Relaxed structures: ScCuO2

In ScCuO2, one Cu atom in 8 was replaced by Ga or In. All runs used one cell of 32 atoms, in which the atoms and the lattice relaxed.

ScCuO2 (P63/mmc), relaxed in vdW-DF2 (VASP):
{"group": "P6_3/mmc", "cell": {"a": 3.291, "c": 11.675}, "sites": [["Cu", "2d", "1/3", "2/3", 0.75], ["O", "4f", "1/3", "2/3", 0.5888], ["Sc", "2a", 0, 0, 0]]}

Ga substituting for Cu in ScCuO2 (P63/mmc), 1 in 8, relaxed in HSE06 (VASP):
{"group": "Amm2", "cell": {"a": 11.487, "b": 6.458, "c": 11.203}, "sites": [["Cu", "2a", 0, 0, 0.6698], ["Cu", "2b", 0.5, 0, 0.3328], ["Cu", "2b", 0.5, 0, 0.831], ["Cu", "4d", 0, 0.2457, 0.4084], ["Cu", "4e", 0.5, 0.2471, 0.5814], ["Ga", "2a", 0, 0, 0.2304], ["O", "4c", 0.1609, 0, 0.6661], ["O", "4c", 0.1637, 0, 0.1622], ["O", "4c", 0.3397, 0, 0.3322], ["O", "4c", 0.3406, 0, 0.8309], ["O", "8f", 0.1632, 0.2483, 0.9152], ["O", "8f", 0.34, 0.2479, 0.5817], ["Sc", "4c", 0.249, 0, 0.4983], ["Sc", "4c", 0.2509, 0, 0.9983], ["Sc", "8f", 0.2541, 0.2492, 0.7481]]}

Ga substituting for Cu in ScCuO2 (P63/mmc), 1 in 8, relaxed in PBEsol (VASP):
{"group": "Amm2", "cell": {"a": 11.413, "b": 6.411, "c": 11.127}, "sites": [["Cu", "2a", 0, 0, 0.678], ["Cu", "2b", 0.5, 0, 0.3364], ["Cu", "2b", 0.5, 0, 0.8295], ["Cu", "4d", 0, 0.248, 0.4011], ["Cu", "4e", 0.5, 0.239, 0.5806], ["Ga", "2a", 0, 0, 0.231], ["O", "4c", 0.1602, 0, 0.6674], ["O", "4c", 0.1646, 0, 0.1627], ["O", "4c", 0.3404, 0, 0.3336], ["O", "4c", 0.3416, 0, 0.8314], ["O", "8f", 0.162, 0.2472, 0.9148], ["O", "8f", 0.3406, 0.2464, 0.5811], ["Sc", "4c", 0.2466, 0, 0.4985], ["Sc", "4c", 0.2517, 0, 0.9987], ["Sc", "8f", 0.2553, 0.2496, 0.7482]]}

Ga substituting for Cu in ScCuO2 (P63/mmc), 1 in 8, relaxed in r2SCAN (VASP):
{"group": "Amm2", "cell": {"a": 11.467, "b": 6.45, "c": 11.192}, "sites": [["Cu", "2a", 0, 0, 0.6759], ["Cu", "2b", 0.5, 0, 0.3345], ["Cu", "2b", 0.5, 0, 0.8288], ["Cu", "4d", 0, 0.2456, 0.4014], ["Cu", "4e", 0.5, 0.2424, 0.5821], ["Ga", "2a", 0, 0, 0.2318], ["O", "4c", 0.1602, 0, 0.6668], ["O", "4c", 0.1624, 0, 0.1623], ["O", "4c", 0.3402, 0, 0.3328], ["O", "4c", 0.3412, 0, 0.8311], ["O", "8f", 0.1623, 0.2477, 0.9153], ["O", "8f", 0.3405, 0.2474, 0.5817], ["Sc", "4c", 0.248, 0, 0.4985], ["Sc", "4c", 0.251, 0, 0.9986], ["Sc", "8f", 0.2542, 0.2493, 0.7483]]}

Ga substituting for Cu in ScCuO2 (P63/mmc), 1 in 8, relaxed in vdW-DF2 (VASP):
{"group": "Amm2", "cell": {"a": 11.812, "b": 6.579, "c": 11.395}, "sites": [["Cu", "2a", 0, 0, 0.1681], ["Cu", "2a", 0, 0, 0.6638], ["Cu", "2b", 0.5, 0, 0.3319], ["Cu", "4d", 0, 0.2433, 0.4211], ["Cu", "4e", 0.5, 0.2448, 0.0895], ["Ga", "2b", 0.5, 0, 0.7694], ["O", "4c", 0.1587, 0, 0.1687], ["O", "4c", 0.1597, 0, 0.666], ["O", "4c", 0.3291, 0, 0.8363], ["O", "4c", 0.339, 0, 0.3338], ["O", "8f", 0.1595, 0.2455, 0.4198], ["O", "8f", 0.338, 0.2474, 0.0854], ["Sc", "4c", 0.2485, 0, 0.0013], ["Sc", "4c", 0.2523, 0, 0.5017], ["Sc", "8f", 0.2436, 0.2497, 0.2525]]}

In substituting for Cu in ScCuO2 (P63/mmc), 1 in 8, relaxed in HSE06 (VASP):
32
Lattice="6.464 0.0077 0 -3.2254 5.5889 0 0 0 11.6235" pbc="T T T"
Sc 3.237 0.02 0.053
O 0.036 1.898 0.827
O 3.226 1.909 1.028
O -1.629 4.662 1.045
O 1.64 4.652 1.027
In -0.579 1.523 2.917
Cu 3.199 1.949 2.917
Cu -1.673 4.64 2.917
Cu 1.66 4.603 2.917
O 3.226 1.909 4.805
O -1.629 4.662 4.789
O 1.64 4.652 4.807
O 0.036 1.898 5.007
Sc 3.237 0.02 5.78
Sc 0.015 0.017 5.927
Sc -1.602 2.819 5.923
Sc 1.628 2.817 5.896
O 1.665 0.918 6.89
O 4.817 0.933 6.883
O 0.002 3.798 6.89
O 3.251 3.753 6.904
Cu 1.693 0.905 8.728
Cu 4.786 0.92 8.728
Cu 3.251 3.748 8.728
Cu 0.001 3.827 8.728
O 1.665 0.918 10.567
O 4.817 0.933 10.574
O 0.002 3.798 10.566
O 3.251 3.753 10.552
Sc 0.015 0.017 11.53
Sc -1.602 2.819 11.533
Sc 1.628 2.817 11.561

In substituting for Cu in ScCuO2 (P63/mmc), 1 in 8, relaxed in PBEsol (VASP):
32
Lattice="6.417 0.0085 0 -3.2011 5.5457 0 0 0 11.5468" pbc="T T T"
Sc 3.21 0.018 0.103
O 0.031 1.88 0.809
O 3.204 1.912 1.034
O -1.634 4.615 1.047
O 1.645 4.611 1.034
In -0.59 1.512 2.897
Cu 3.208 2.017 2.897
Cu -1.734 4.558 2.897
Cu 1.738 4.557 2.897
O -1.634 4.615 4.748
O 3.204 1.912 4.761
O 1.645 4.611 4.761
O 0.031 1.88 4.986
Sc 3.21 0.018 5.692
Sc 0.013 0.019 5.908
Sc -1.589 2.794 5.907
Sc 1.615 2.794 5.872
O 1.67 0.902 6.849
O 4.762 0.914 6.844
O 0.004 3.788 6.849
O 3.223 3.723 6.873
Cu 1.753 0.841 8.671
Cu 4.676 0.862 8.671
Cu 3.236 3.732 8.671
Cu -0.007 3.892 8.671
O 1.67 0.902 10.492
O 4.762 0.914 10.498
O 3.223 3.723 10.469
O 0.004 3.788 10.492
Sc 0.013 0.019 11.433
Sc -1.589 2.794 11.435
Sc 1.615 2.794 11.47

In substituting for Cu in ScCuO2 (P63/mmc), 1 in 8, relaxed in r2SCAN (VASP):
32
Lattice="6.4544 0.0078 0 -3.2204 5.5772 0 0 0 11.6186" pbc="T T T"
Sc 3.23 0.018 0.082
O 0.034 1.891 0.827
O 3.219 1.916 1.037
O 1.648 4.638 1.038
O -1.636 4.644 1.053
In -0.604 1.531 2.915
Cu 3.219 2.006 2.915
Cu -1.718 4.594 2.915
Cu 1.728 4.599 2.915
O 3.219 1.916 4.794
O -1.636 4.644 4.778
O 1.648 4.638 4.793
O 0.034 1.891 5.004
Sc 3.23 0.018 5.749
Sc 0.014 0.017 5.932
Sc -1.599 2.811 5.934
Sc 1.625 2.809 5.903
O 1.673 0.909 6.893
O 4.798 0.923 6.886
O 3.243 3.744 6.913
O 0.003 3.8 6.893
Cu 1.744 0.858 8.725
Cu 4.727 0.876 8.725
Cu 3.246 3.755 8.725
Cu -0.004 3.887 8.725
O 3.243 3.744 10.537
O 1.673 0.909 10.556
O 4.798 0.923 10.563
O 0.003 3.8 10.556
Sc 0.014 0.017 11.517
Sc -1.599 2.811 11.515
Sc 1.625 2.809 11.547

In substituting for Cu in ScCuO2 (P63/mmc), 1 in 8, relaxed in vdW-DF2 (VASP):
32
Lattice="6.5852 0.0043 0 -3.2888 5.6946 0 0 0 11.9344" pbc="T T T"
Sc 3.296 0.016 0.062
O 0.026 1.925 0.806
O 3.282 1.943 1.06
O -1.661 4.748 1.069
O 1.671 4.738 1.061
In -0.58 1.596 2.995
Cu 3.23 1.998 2.995
Cu -1.681 4.736 2.995
Cu 1.698 4.673 2.995
O 3.282 1.943 4.93
O -1.661 4.748 4.92
O 1.671 4.738 4.929
O 0.026 1.925 5.184
Sc 3.296 0.016 5.927
Sc 0.017 0.019 6.101
Sc -1.63 2.87 6.104
Sc 1.655 2.865 6.053
O 1.705 0.929 7.077
O 4.897 0.94 7.071
O 3.305 3.818 7.093
O 0.003 3.876 7.077
Cu 1.741 0.913 8.962
Cu 4.86 0.918 8.962
Cu 3.299 3.817 8.962
Cu 0.007 3.915 8.962
O 1.705 0.929 10.847
O 3.305 3.818 10.831
O 0.003 3.876 10.847
O 4.897 0.94 10.853
Sc 0.017 0.019 11.823
Sc -1.63 2.87 11.82
Sc 1.655 2.865 11.871
